Relaxed structures: Ge

In pure Ge, a fraction x of the Ge atoms was replaced by C. Every composition used one cell of 8 atoms, and the atoms and the lattice relaxed.

GeC (F-43m), relaxed in PBE (VASP):
{"group": "F-43m", "cell": {"a": 4.605}, "sites": [["C", "4a", 0, 0, 0], ["Ge", "4d", 0.25, 0.25, 0.75]]}

GeC (F-43m), relaxed in WC (GPAW):
{"group": "F-43m", "cell": {"a": 4.583}, "sites": [["C", "4a", 0, 0, 0], ["Ge", "4d", 0.25, 0.25, 0.75]]}

GeC3 (P-4m2), relaxed in PBE (VASP):
{"group": "P-4m2", "cell": {"a": 2.861, "c": 4.254}, "sites": [["C", "1a", 0, 0, 0], ["C", "2g", 0, 0.5, 0.2011], ["Ge", "1c", 0.5, 0.5, 0.5]]}
